Relaxed structures: TaMo4

In TaMo4, a fraction x of the Ta atoms was replaced by Nb. Every composition used one cell of 10 atoms with 2 of these sites, and the atoms and the lattice relaxed.

TaMo4 (P-1), relaxed in r2SCAN (our DFT code):
{"group": "P-1", "cell": {"a": 3.18, "b": 5.267, "c": 5.267, "alpha": 84.77, "beta": 72.44, "gamma": 72.44}, "sites": [["Mo", "2i", 0.1966, 0.2023, 0.4045], ["Mo", "2i", 0.399, 0.4045, 0.7977], ["Ta", "1a", 0, 0, 0]]}

TaMo4 (P-1), relaxed in PBEsol (our DFT code):
{"group": "P-1", "cell": {"a": 3.159, "b": 5.232, "c": 5.233, "alpha": 84.79, "beta": 72.46, "gamma": 72.43}, "sites": [["Mo", "2i", 0.1968, 0.404, 0.2023], ["Mo", "2i", 0.3993, 0.7977, 0.4039], ["Ta", "1a", 0, 0, 0]]}

TaMo4 (P-1), relaxed in BEEF-vdW (VASP):
{"group": "P-1", "cell": {"a": 3.198, "b": 5.295, "c": 5.296, "alpha": 84.77, "beta": 72.44, "gamma": 72.43}, "sites": [["Mo", "2i", 0.1969, 0.2022, 0.4043], ["Mo", "2i", 0.3989, 0.4044, 0.7978], ["Ta", "1a", 0, 0, 0]]}

TaMo4 (P-1), relaxed in r2SCAN+SOC (our DFT code):
{"group": "P-1", "cell": {"a": 3.18, "b": 5.267, "c": 5.268, "alpha": 84.76, "beta": 72.44, "gamma": 72.45}, "sites": [["Mo", "2i", 0.1966, 0.2022, 0.4046], ["Mo", "2i", 0.3989, 0.4046, 0.7978], ["Ta", "1a", 0, 0, 0]]}

TaMo4 (P-1), relaxed in HSE06 (our DFT code):
{"group": "P-1", "cell": {"a": 3.163, "b": 5.247, "c": 5.251, "alpha": 84.75, "beta": 72.49, "gamma": 72.49}, "sites": [["Mo", "2i", 0.1957, 0.2029, 0.4055], ["Mo", "2i", 0.3987, 0.4057, 0.7971], ["Ta", "1a", 0, 0, 0]]}

TaNbMo8 (P-1), relaxed in PBEsol (our DFT code):
{"group": "P-1", "cell": {"a": 5.231, "b": 5.236, "c": 6.317, "alpha": 72.39, "beta": 72.44, "gamma": 84.74}, "sites": [["Mo", "2i", 0.2025, 0.4039, 0.5986], ["Mo", "2i", 0.2025, 0.4029, 0.0982], ["Mo", "2i", 0.403, 0.7971, 0.1998], ["Mo", "2i", 0.404, 0.7978, 0.6998], ["Nb", "1a", 0, 0, 0], ["Ta", "1b", 0, 0, 0.5]]}

TaNbMo8 (P-1), relaxed in BEEF-vdW (VASP):
{"group": "P-1", "cell": {"a": 5.294, "b": 5.298, "c": 6.394, "alpha": 72.4, "beta": 72.42, "gamma": 84.74}, "sites": [["Mo", "2i", 0.2023, 0.4042, 0.5986], ["Mo", "2i", 0.2024, 0.4031, 0.0982], ["Mo", "2i", 0.4033, 0.7972, 0.1997], ["Mo", "2i", 0.4043, 0.798, 0.6996], ["Nb", "1a", 0, 0, 0], ["Ta", "1b", 0, 0, 0.5]]}

TaNbMo8 (P-1), relaxed in r2SCAN+SOC (our DFT code):
{"group": "P-1", "cell": {"a": 5.267, "b": 5.27, "c": 6.362, "alpha": 72.41, "beta": 72.43, "gamma": 84.75}, "sites": [["Mo", "2i", 0.2025, 0.4046, 0.5984], ["Mo", "2i", 0.2025, 0.4033, 0.0982], ["Mo", "2i", 0.4035, 0.797, 0.1998], ["Mo", "2i", 0.4047, 0.7979, 0.6995], ["Nb", "1a", 0, 0, 0], ["Ta", "1b", 0, 0, 0.5]]}

TaNbMo8 (P-1), relaxed in HSE06 (our DFT code):
{"group": "P-1", "cell": {"a": 5.246, "b": 5.246, "c": 6.329, "alpha": 72.42, "beta": 72.47, "gamma": 84.81}, "sites": [["Mo", "2i", 0.203, 0.4053, 0.5982], ["Mo", "2i", 0.2032, 0.4042, 0.0977], ["Mo", "2i", 0.4042, 0.7966, 0.1995], ["Mo", "2i", 0.4052, 0.7973, 0.6996], ["Nb", "1a", 0, 0, 0], ["Ta", "1b", 0, 0, 0.5]]}

NbMo4 (P-1), relaxed in r2SCAN (our DFT code):
{"group": "P-1", "cell": {"a": 3.181, "b": 5.268, "c": 5.27, "alpha": 84.82, "beta": 72.48, "gamma": 72.43}, "sites": [["Mo", "2i", 0.1969, 0.4035, 0.203], ["Mo", "2i", 0.4, 0.7971, 0.4033], ["Nb", "1a", 0, 0, 0]]}

NbMo4 (P-1), relaxed in PBEsol (our DFT code):
{"group": "P-1", "cell": {"a": 3.156, "b": 5.23, "c": 5.233, "alpha": 84.86, "beta": 72.55, "gamma": 72.47}, "sites": [["Mo", "2i", 0.1973, 0.4029, 0.2028], ["Mo", "2i", 0.4003, 0.7972, 0.4027], ["Nb", "1a", 0, 0, 0]]}

NbMo4 (P-1), relaxed in BEEF-vdW (VASP):
{"group": "P-1", "cell": {"a": 3.195, "b": 5.293, "c": 5.295, "alpha": 84.83, "beta": 72.51, "gamma": 72.44}, "sites": [["Mo", "2i", 0.1972, 0.4031, 0.2027], ["Mo", "2i", 0.4001, 0.7974, 0.403], ["Nb", "1a", 0, 0, 0]]}

NbMo4 (P-1), relaxed in r2SCAN+SOC (our DFT code):
{"group": "P-1", "cell": {"a": 3.181, "b": 5.267, "c": 5.27, "alpha": 84.82, "beta": 72.48, "gamma": 72.43}, "sites": [["Mo", "2i", 0.1969, 0.4034, 0.2029], ["Mo", "2i", 0.4, 0.7971, 0.4033], ["Nb", "1a", 0, 0, 0]]}
